Relaxed structures: RhGeTe

In RhGeTe, one Te atom in 8 was replaced by P or Bi. All runs used one cell of 24 atoms, in which the atoms and the lattice relaxed.

RhGeTe (Pbca), relaxed in r2SCAN:
{"group": "Pbca", "cell": {"a": 6.391, "b": 6.427, "c": 11.605}, "sites": [["Ge", "8c", 0.155, 0.7322, 0.5699], ["Rh", "8c", 0.0033, 0.1125, 0.1106], ["Te", "8c", 0.1157, 0.502, 0.8264]]}

RhGeTe (Pbca), relaxed in PBEsol:
{"group": "Pbca", "cell": {"a": 6.348, "b": 6.384, "c": 11.466}, "sites": [["Ge", "8c", 0.1578, 0.7337, 0.5701], ["Rh", "8c", 0.0015, 0.1096, 0.1113], ["Te", "8c", 0.1162, 0.5053, 0.8263]]}

RhGeTe (Pbca), relaxed in r2SCAN+D3(BJ)-ATM+SOC:
{"group": "Pbca", "cell": {"a": 6.371, "b": 6.406, "c": 11.557}, "sites": [["Ge", "8c", 0.155, 0.7327, 0.57], ["Rh", "8c", 0.0032, 0.1122, 0.1107], ["Te", "8c", 0.1158, 0.5024, 0.8264]]}

P substituting for Te in RhGeTe (Pbca), 1 in 8, relaxed in r2SCAN:
24
Lattice="6.3547 0.0139 -0.0148 0.014 6.3702 -0.0308 -0.0266 -0.0552 11.4948" pbc="T T T"
Ge 2.136 1.686 0.73
Ge 0.993 4.813 0.726
Rh 6.341 0.702 1.206
Rh 3.162 3.873 1.247
Te 3.898 6.355 1.93
Te 5.618 3.148 1.972
Te 2.442 3.148 3.738
Te 0.72 6.326 3.716
Rh 3.181 0.701 4.473
Rh 6.337 3.882 4.463
Ge 4.166 4.869 4.921
Ge 5.358 1.694 4.987
Ge 2.186 1.5 6.576
Ge 0.992 4.652 6.578
Rh 3.164 5.662 6.997
Rh 0.034 2.493 7.126
Te 5.612 0.026 7.75
Te 3.899 3.218 7.756
P 0.716 3.116 9.475
Te 2.437 6.328 9.476
Rh 3.052 2.464 10.159
Rh 0.013 5.492 10.156
Ge 5.473 1.58 10.544
Ge 4.19 4.589 10.66

P substituting for Te in RhGeTe (Pbca), 1 in 8, relaxed in PBEsol:
24
Lattice="6.3091 0.0187 -0.0185 0.0187 6.332 -0.0313 -0.0334 -0.0564 11.3602" pbc="T T T"
Ge 2.105 1.671 0.725
Ge 1.003 4.774 0.72
Rh 6.284 0.678 1.196
Rh 3.154 3.833 1.24
Te 5.581 3.108 1.945
Te 3.874 6.297 1.904
Te 2.426 3.11 3.689
Te 0.718 6.268 3.666
Rh 3.145 0.68 4.408
Rh 6.306 3.843 4.399
Ge 5.301 1.681 4.929
Ge 4.155 4.832 4.857
Ge 2.15 1.501 6.497
Ge 1.002 4.633 6.502
Rh 3.153 5.648 6.917
Rh 0.019 2.496 7.056
Te 5.564 0.049 7.655
Te 3.868 3.222 7.665
Te 2.401 -0.018 9.397
P 0.707 3.136 9.36
Rh 3.009 2.469 10.032
Rh 0.021 5.475 10.026
Ge 5.413 1.577 10.408
Ge 4.173 4.568 10.532

P substituting for Te in RhGeTe (Pbca), 1 in 8, relaxed in r2SCAN+D3(BJ)-ATM+SOC:
24
Lattice="6.3335 0.015 -0.0157 0.015 6.353 -0.0296 -0.0282 -0.0532 11.4439" pbc="T T T"
Ge 2.133 1.68 0.729
Ge 0.991 4.799 0.724
Rh 6.323 0.698 1.201
Rh 3.153 3.862 1.244
Te 3.889 6.334 1.921
Te 5.602 3.135 1.96
Te 2.433 3.138 3.72
Te 0.717 6.307 3.699
Rh 6.317 3.871 4.441
Rh 3.167 0.699 4.451
Ge 4.152 4.854 4.898
Ge 5.339 1.689 4.965
Ge 2.176 1.498 6.548
Ge 0.988 4.642 6.553
Rh 3.153 5.649 6.967
Rh 0.031 2.489 7.098
Te 5.589 0.03 7.713
Te 3.884 3.214 7.722
P 0.711 3.12 9.437
Te 2.413 -0.035 9.466
Rh 3.043 2.461 10.114
Rh 0.012 5.482 10.11
Ge 5.455 1.578 10.492
Ge 4.173 4.581 10.61

Bi substituting for Te in RhGeTe (Pbca), 1 in 8, relaxed in r2SCAN:
24
Lattice="6.364 -0.0026 0.0199 -0.0025 6.4658 0.0087 0.0357 0.0157 11.6677" pbc="T T T"
Ge 2.218 1.735 0.829
Ge 0.988 4.963 0.797
Rh 0.038 0.718 1.323
Rh 3.174 3.961 1.303
Te 5.644 3.216 2.05
Te 3.922 6.441 2.063
Te 2.464 3.213 3.816
Te 0.746 6.442 3.819
Rh 3.214 0.72 4.552
Rh 6.355 3.96 4.554
Ge 5.39 1.728 5.012
Ge 4.18 4.966 5.043
Ge 2.204 1.491 6.64
Ge 0.996 4.727 6.656
Rh 0.024 2.496 7.068
Rh 3.182 5.747 7.141
Te 5.661 0.032 7.876
Te 3.916 3.265 7.891
Bi 0.696 3.293 9.606
Te 2.485 0.052 9.653
Rh 3.278 2.534 10.423
Rh 6.371 5.801 10.418
Ge 5.411 1.481 10.942
Ge 4.208 4.767 10.881

Bi substituting for Te in RhGeTe (Pbca), 1 in 8, relaxed in PBEsol:
24
Lattice="6.341 -0.0063 0.0195 -0.0063 6.4028 0.0067 0.0352 0.012 11.5337" pbc="T T T"
Ge 2.18 1.707 0.817
Ge 1.009 4.909 0.787
Rh 0.022 0.699 1.317
Rh 3.174 3.906 1.292
Te 5.62 3.169 2.029
Te 3.903 6.363 2.039
Te 2.448 3.158 3.768
Te 0.737 6.36 3.772
Rh 3.187 0.69 4.491
Rh 6.337 3.9 4.492
Ge 5.345 1.693 4.953
Ge 4.18 4.901 4.982
Ge 2.177 1.486 6.568
Ge 1.013 4.685 6.578
Rh 6.348 2.476 7.011
Rh 3.181 5.701 7.065
Te 5.641 0.039 7.792
Te 3.913 3.24 7.797
Te 2.475 0.058 9.535
Bi 0.723 3.264 9.502
Rh 3.245 2.515 10.289
Rh 6.36 5.772 10.289
Ge 4.219 4.722 10.749
Ge 5.344 1.482 10.824

Bi substituting for Te in RhGeTe (Pbca), 1 in 8, relaxed in r2SCAN+D3(BJ)-ATM+SOC:
24
Lattice="6.3644 -0.0038 0.0169 -0.0038 6.4262 0.0101 0.0303 0.0182 11.6202" pbc="T T T"
Ge 2.209 1.726 0.828
Ge 0.994 4.939 0.799
Rh 0.034 0.723 1.317
Rh 3.175 3.942 1.298
Te 5.643 3.206 2.04
Te 3.922 6.41 2.053
Te 2.46 3.195 3.802
Te 0.746 6.406 3.806
Rh 3.213 0.715 4.53
Rh 6.353 3.936 4.533
Ge 5.387 1.713 4.988
Ge 4.179 4.931 5.021
Ge 2.202 1.486 6.617
Ge 0.994 4.696 6.63
Rh 0.018 2.473 7.041
Rh 3.177 5.706 7.111
Te 5.654 0.021 7.84
Te 3.922 3.233 7.852
Te 2.473 0.046 9.607
Bi 0.719 3.262 9.572
Rh 3.264 2.515 10.377
Rh 6.366 5.78 10.372
Ge 4.207 4.742 10.833
Ge 5.379 1.484 10.898
